Crystal record: Pb2SnTiO6 (P4mm)

Pb2SnTiO6 was built from Pb2ZrTiO6 (Pmm2; itself made from PbTiO3 by substitution) by replacing Zr by Sn, then relaxing it anew from a structure of space group P4mm.

How was it computed?
The DFT code relaxed the cell in PBEsol, with the DFT code's soft PAW datasets, plane waves to 420 eV, Gaussian smearing of 0.02 eV. A copy was also relaxed with the machine-learned potential SevenNet-l3i5 and r2SCAN.

Computing times, on virtual CPUs of a shared Intel Xeon (Granite Rapids) server
Method | k-points | One run
PBEsol | 4×4×6 | 50 s on 1 CPU
r2SCAN | 4×4×6 | 35 s on 1 CPU
SevenNet-l3i5 | n/a | under 1 s on 1 CPU
One run is the wall time to compute the 10-atom cell from scratch, at fixed geometry with those k-points, plus any analysis of its bands, orbitals and charges, which differs between methods.

Spin-orbit coupling is left out of the properties listed below, though the crystal holds Pb.

Where are the atoms?
{"space_group": "P4mm (No. 99)", "abc_angstrom": [5.615, 5.615, 4.175], "angles": [90, 90, 90], "sites": [["O", "4d", 0.243, 0.243, 0.6276], ["O", "1a", 0, 0, 0.1198], ["O", "1b", 0.5, 0.5, 0.0879], ["Ti", "1a", 0, 0, 0.5399], ["Sn", "1b", 0.5, 0.5, 0.5707], ["Pb", "2c", 0, 0.5, 0.0052]]}

What is known of its stability?
At 0 K, PBEsol finds no imaginary vibration at the zone centre.

What does the calculation predict?
Band gap (eV): PBEsol gives 2.23, r2SCAN gives 2.74
Formation energy (eV/atom): PBEsol gives −1.919, SevenNet-l3i5 gives −1.845, r2SCAN gives −2.061
Volume per atom (Å³): PBEsol gives 13.16, SevenNet-l3i5 gives 13.80, r2SCAN gives 13.26
Bulk modulus (GPa): PBEsol gives 121, SevenNet-l3i5 gives 98
Harmonic-mean electron mass (m_e): PBEsol gives 0.483, r2SCAN gives 0.525
Harmonic-mean hole mass (m_e): PBEsol gives 0.58, r2SCAN gives 0.63

In PBEsol the gap is direct; the valence edge is mainly O p and Pb s.